Relaxed structures: RuSi

In RuSi, one Si atom in 16 was replaced by Ge, As or Sb. All runs used one cell of 32 atoms, in which the atoms and the lattice relaxed.

Ge substituting for Si in RuSi (P213), 1 in 16, relaxed in PBE (Quantum ESPRESSO):
{"group": "R3", "cell": {"a": 13.403, "c": 8.235}, "sites": [["Ge", "3a", 0, 0, 0.5891], ["Ru", "3a", 0, 0, 0.8858], ["Ru", "9b", 0.0424, 0.2075, 0.7083], ["Ru", "9b", 0.0436, 0.7078, 0.7064], ["Ru", "9b", 0.1276, 0.0021, 0.3704], ["Ru", "9b", 0.1629, 0.4561, 0.7076], ["Ru", "9b", 0.1663, 0.8323, 0.2111], ["Si", "9b", 0.0248, 0.8872, 0.1367], ["Si", "9b", 0.0255, 0.3878, 0.1382], ["Si", "9b", 0.0301, 0.8078, 0.4688], ["Si", "9b", 0.1664, 0.3334, 0.9208], ["Si", "9b", 0.1915, 0.7211, 0.4733]]}

As substituting for Si in RuSi (P213), 1 in 16, relaxed in PBE (Quantum ESPRESSO):
{"group": "R3", "cell": {"a": 13.428, "c": 8.231}, "sites": [["As", "3a", 0, 0, 0.5865], ["Ru", "3a", 0, 0, 0.8809], ["Ru", "9b", 0.0421, 0.2082, 0.7087], ["Ru", "9b", 0.0454, 0.7089, 0.7058], ["Ru", "9b", 0.1262, 0.0007, 0.3719], ["Ru", "9b", 0.1629, 0.4573, 0.7089], ["Ru", "9b", 0.1663, 0.8313, 0.2114], ["Si", "9b", 0.0247, 0.8862, 0.1363], ["Si", "9b", 0.0255, 0.3875, 0.1386], ["Si", "9b", 0.0309, 0.8057, 0.4666], ["Si", "9b", 0.1659, 0.3334, 0.921], ["Si", "9b", 0.1905, 0.722, 0.4751]]}

Sb substituting for Si in RuSi (P213), 1 in 16, relaxed in PBE (Quantum ESPRESSO):
{"group": "R3", "cell": {"a": 13.46, "c": 8.31}, "sites": [["Ru", "3a", 0, 0, 0.8993], ["Ru", "9b", 0.04, 0.2073, 0.71], ["Ru", "9b", 0.0457, 0.7114, 0.7051], ["Ru", "9b", 0.1297, 0.0002, 0.3659], ["Ru", "9b", 0.1606, 0.4546, 0.7097], ["Ru", "9b", 0.1646, 0.8295, 0.2073], ["Sb", "3a", 0, 0, 0.5927], ["Si", "9b", 0.0007, 0.4991, 0.5868], ["Si", "9b", 0.0243, 0.8861, 0.1353], ["Si", "9b", 0.0262, 0.3867, 0.1402], ["Si", "9b", 0.032, 0.8053, 0.4624], ["Si", "9b", 0.1905, 0.7224, 0.48]]}
